Relaxed structures: Ru2IrAg

In Ru2IrAg, every Ir atom was replaced by Cu, Rh or Pt. Each began in the structure of Ru2IrAg, and the atoms and the lattice relaxed within its symmetry.

Ru2IrAg (Pmmm), relaxed in PBEsol (VASP):
{"group": "Pmmm", "cell": {"a": 2.69, "b": 3.851, "c": 5.523}, "sites": [["Ag", "1f", 0.5, 0.5, 0], ["Ir", "1h", 0.5, 0.5, 0.5], ["Ru", "2q", 0, 0, 0.2684]]}

Ru2IrAg (Pmmm), relaxed in LDA (Quantum ESPRESSO):
{"group": "Pmmm", "cell": {"a": 2.676, "b": 3.828, "c": 5.471}, "sites": [["Ag", "1f", 0.5, 0.5, 0], ["Ir", "1h", 0.5, 0.5, 0.5], ["Ru", "2q", 0, 0, 0.267]]}

Ru2IrAg (Pmmm), relaxed in r2SCAN-L (VASP):
{"group": "Pmmm", "cell": {"a": 2.717, "b": 3.899, "c": 5.635}, "sites": [["Ag", "1f", 0.5, 0.5, 0], ["Ir", "1h", 0.5, 0.5, 0.5], ["Ru", "2q", 0, 0, 0.2718]]}

Ru2IrAg (Pmmm), relaxed in optB88-vdW (SIESTA):
{"group": "Pmmm", "cell": {"a": 2.731, "b": 3.892, "c": 5.65}, "sites": [["Ag", "1f", 0.5, 0.5, 0], ["Ir", "1h", 0.5, 0.5, 0.5], ["Ru", "2q", 0, 0, 0.2712]]}

Ru2CuAg (Pmmm), relaxed in LDA (Quantum ESPRESSO):
{"group": "Pmmm", "cell": {"a": 2.6, "b": 4.062, "c": 5.113}, "sites": [["Ag", "1f", 0.5, 0.5, 0], ["Cu", "1h", 0.5, 0.5, 0.5], ["Ru", "2q", 0, 0, 0.271]]}

Ru2CuAg (Pmmm), relaxed in optB88-vdW (SIESTA):
{"group": "Pmmm", "cell": {"a": 2.647, "b": 4.216, "c": 5.225}, "sites": [["Ag", "1f", 0.5, 0.5, 0], ["Cu", "1h", 0.5, 0.5, 0.5], ["Ru", "2q", 0, 0, 0.2714]]}

Ru2RhAg (Pmmm), relaxed in LDA (Quantum ESPRESSO):
{"group": "Pmmm", "cell": {"a": 2.652, "b": 3.87, "c": 5.418}, "sites": [["Ag", "1f", 0.5, 0.5, 0], ["Rh", "1h", 0.5, 0.5, 0.5], ["Ru", "2q", 0, 0, 0.2689]]}

Ru2RhAg (Pmmm), relaxed in optB88-vdW (SIESTA):
{"group": "Pmmm", "cell": {"a": 2.707, "b": 3.97, "c": 5.564}, "sites": [["Ag", "1f", 0.5, 0.5, 0], ["Rh", "1h", 0.5, 0.5, 0.5], ["Ru", "2q", 0, 0, 0.272]]}

Ru2PtAg (Pmmm), relaxed in LDA (Quantum ESPRESSO):
{"group": "Pmmm", "cell": {"a": 2.666, "b": 3.929, "c": 5.432}, "sites": [["Ag", "1f", 0.5, 0.5, 0], ["Pt", "1h", 0.5, 0.5, 0.5], ["Ru", "2q", 0, 0, 0.2625]]}

Ru2PtAg (Pmmm), relaxed in r2SCAN-L (VASP):
{"group": "Pmmm", "cell": {"a": 2.706, "b": 4.033, "c": 5.563}, "sites": [["Ag", "1f", 0.5, 0.5, 0], ["Pt", "1h", 0.5, 0.5, 0.5], ["Ru", "2q", 0, 0, 0.2664]]}

Ru2PtAg (Pmmm), relaxed in optB88-vdW (SIESTA):
{"group": "Pmmm", "cell": {"a": 2.721, "b": 4.044, "c": 5.557}, "sites": [["Ag", "1f", 0.5, 0.5, 0], ["Pt", "1h", 0.5, 0.5, 0.5], ["Ru", "2q", 0, 0, 0.2648]]}

Ru2CuAg (Pmmm), held on the lattice of Ru2IrAg, relaxed in PBEsol (VASP):
{"group": "Pmmm", "cell": {"a": 2.69, "b": 3.851, "c": 5.524}, "sites": [["Ag", "1f", 0.5, 0.5, 0], ["Cu", "1h", 0.5, 0.5, 0.5], ["Ru", "2q", 0, 0, 0.2821]]}

Ru2CuAg (Pmmm), held on the lattice of Ru2IrAg, relaxed in LDA (Quantum ESPRESSO):
{"group": "Pmmm", "cell": {"a": 2.676, "b": 3.828, "c": 5.471}, "sites": [["Ag", "1f", 0.5, 0.5, 0], ["Cu", "1h", 0.5, 0.5, 0.5], ["Ru", "2q", 0, 0, 0.2816]]}

Ru2CuAg (Pmmm), held on the lattice of Ru2IrAg, relaxed in optB88-vdW (SIESTA):
{"group": "Pmmm", "cell": {"a": 2.731, "b": 3.892, "c": 5.65}, "sites": [["Ag", "1f", 0.5, 0.5, 0], ["Cu", "1h", 0.5, 0.5, 0.5], ["Ru", "2q", 0, 0, 0.2843]]}
